Relaxed structures: Ca2LiGa3Al4

In Ca2LiGa3Al4, every Ga atom was replaced by Zn, Ge or In. Each began in the structure of Ca2LiGa3Al4, and the atoms and the lattice relaxed within its symmetry.

Ca2LiGa3Al4 (P-4m2), relaxed in mBEEF (VASP):
{"group": "P-4m2", "cell": {"a": 4.219, "c": 11.201}, "sites": [["Al", "1c", 0.5, 0.5, 0.5], ["Al", "1d", 0, 0, 0.5], ["Al", "2g", 0, 0.5, 0.866], ["Ca", "2g", 0, 0.5, 0.2492], ["Ga", "1b", 0.5, 0.5, 0], ["Ga", "2g", 0, 0.5, 0.6403], ["Li", "1a", 0, 0, 0]]}

Ca2LiZn3Al4 (P-4m2), relaxed in PBEsol (VASP):
{"group": "P-4m2", "cell": {"a": 4.116, "c": 11.353}, "sites": [["Al", "1c", 0.5, 0.5, 0.5], ["Al", "1d", 0, 0, 0.5], ["Al", "2g", 0, 0.5, 0.8591], ["Ca", "2g", 0, 0.5, 0.2583], ["Li", "1a", 0, 0, 0], ["Zn", "1b", 0.5, 0.5, 0], ["Zn", "2g", 0, 0.5, 0.6386]]}

Ca2LiZn3Al4 (P-4m2), relaxed in mBEEF (VASP):
{"group": "P-4m2", "cell": {"a": 4.152, "c": 11.477}, "sites": [["Al", "1c", 0.5, 0.5, 0.5], ["Al", "1d", 0, 0, 0.5], ["Al", "2g", 0, 0.5, 0.8604], ["Ca", "2g", 0, 0.5, 0.2563], ["Li", "1a", 0, 0, 0], ["Zn", "1b", 0.5, 0.5, 0], ["Zn", "2g", 0, 0.5, 0.6389]]}

Ca2LiZn3Al4 (P-4m2), relaxed in r2SCAN+rVV10 (our DFT code):
{"group": "P-4m2", "cell": {"a": 4.134, "c": 11.359}, "sites": [["Al", "1c", 0.5, 0.5, 0.5], ["Al", "1d", 0, 0, 0.5], ["Al", "2g", 0, 0.5, 0.8592], ["Ca", "2g", 0, 0.5, 0.2582], ["Li", "1a", 0, 0, 0], ["Zn", "1b", 0.5, 0.5, 0], ["Zn", "2g", 0, 0.5, 0.6381]]}

Ca2LiGe3Al4 (P-4m2), relaxed in PBEsol (VASP):
{"group": "P-4m2", "cell": {"a": 4.134, "c": 11.527}, "sites": [["Al", "1c", 0.5, 0.5, 0.5], ["Al", "1d", 0, 0, 0.5], ["Al", "2g", 0, 0.5, 0.8635], ["Ca", "2g", 0, 0.5, 0.2555], ["Ge", "1b", 0.5, 0.5, 0], ["Ge", "2g", 0, 0.5, 0.6405], ["Li", "1a", 0, 0, 0]]}

Ca2LiGe3Al4 (P-4m2), relaxed in mBEEF (VASP):
{"group": "P-4m2", "cell": {"a": 4.212, "c": 11.302}, "sites": [["Al", "1c", 0.5, 0.5, 0.5], ["Al", "1d", 0, 0, 0.5], ["Al", "2g", 0, 0.5, 0.865], ["Ca", "2g", 0, 0.5, 0.2529], ["Ge", "1b", 0.5, 0.5, 0], ["Ge", "2g", 0, 0.5, 0.6366], ["Li", "1a", 0, 0, 0]]}

Ca2LiGe3Al4 (P-4m2), relaxed in r2SCAN+rVV10 (our DFT code):
{"group": "P-4m2", "cell": {"a": 4.145, "c": 11.502}, "sites": [["Al", "1c", 0.5, 0.5, 0.5], ["Al", "1d", 0, 0, 0.5], ["Al", "2g", 0, 0.5, 0.8642], ["Ca", "2g", 0, 0.5, 0.2544], ["Ge", "1b", 0.5, 0.5, 0], ["Ge", "2g", 0, 0.5, 0.6392], ["Li", "1a", 0, 0, 0]]}

Ca2LiIn3Al4 (P-4m2), relaxed in PBEsol (VASP):
{"group": "P-4m2", "cell": {"a": 4.362, "c": 11.909}, "sites": [["Al", "1c", 0.5, 0.5, 0.5], ["Al", "1d", 0, 0, 0.5], ["Al", "2g", 0, 0.5, 0.8649], ["Ca", "2g", 0, 0.5, 0.2432], ["In", "1b", 0.5, 0.5, 0], ["In", "2g", 0, 0.5, 0.6439], ["Li", "1a", 0, 0, 0]]}

Ca2LiIn3Al4 (P-4m2), relaxed in mBEEF (VASP):
{"group": "P-4m2", "cell": {"a": 4.408, "c": 11.924}, "sites": [["Al", "1c", 0.5, 0.5, 0.5], ["Al", "1d", 0, 0, 0.5], ["Al", "2g", 0, 0.5, 0.8655], ["Ca", "2g", 0, 0.5, 0.2422], ["In", "1b", 0.5, 0.5, 0], ["In", "2g", 0, 0.5, 0.6423], ["Li", "1a", 0, 0, 0]]}

Ca2LiIn3Al4 (P-4m2), relaxed in r2SCAN+rVV10 (our DFT code):
{"group": "P-4m2", "cell": {"a": 4.386, "c": 11.918}, "sites": [["Al", "1c", 0.5, 0.5, 0.5], ["Al", "1d", 0, 0, 0.5], ["Al", "2g", 0, 0.5, 0.8648], ["Ca", "2g", 0, 0.5, 0.2433], ["In", "1b", 0.5, 0.5, 0], ["In", "2g", 0, 0.5, 0.6432], ["Li", "1a", 0, 0, 0]]}
